Computed properties of Na2PdGeO4 (P-3m1)

This crystal was modelled from Na2NiGeO4 (P-3m1; itself made from AgCoO2 by substitution) by replacing Ni by Pd.

We optimised the atoms and lattice with plane-wave PBEsol in VASP, keeping the symmetry. For comparison we relaxed it with the machine-learned potential PET-OMat-S.

Computing times, on virtual CPUs of a shared server
Method | k-points | One run
PBEsol (VASP) | 14×14×3 | 3.2 min on 2 CPUs
PET-OMat-S | n/a | under 1 s on 1 CPU
One run is the wall time to compute the 8-atom cell from scratch, at fixed geometry with those k-points, plus any analysis of its bands, orbitals and charges, which differs between methods.

A machine-learned potential finds that this structure, once disturbed, distorts and gains at least 362 meV per atom. The density of states is a broadened average over interpolated bands, and can be 20% or more from the value at the Fermi level itself.

The crystal is trigonal (P-3m1). Its primitive cell in fractional coordinates:
a, b, c = 3.161, 3.161, 12.757 Å; α, β, γ = 90°, 90°, 120°
O 0.6667 0.3333 0.5775
O 0.3333 0.6667 0.4225
O 0.6667 0.3333 0.9242
O 0.3333 0.6667 0.0758
Na 0.6667 0.3333 0.7466
Na 0.3333 0.6667 0.2534
Pd 0 0 0.5
Ge 0 0 0

At 0 K, PET-OMat-S finds it unstable, with imaginary vibration at the zone centre (down to 85i cm⁻¹).

Property | Method and value
Formation energy (eV/atom) | PBEsol gives −0.896
Volume per atom (Å³) | PBEsol gives 13.80, PET-OMat-S gives 14.50
Density of states at E_F (states/eV per atom) | PBEsol gives 0.55

It has no band gap in PBEsol, and the states at the Fermi level are mainly O p and Pd d.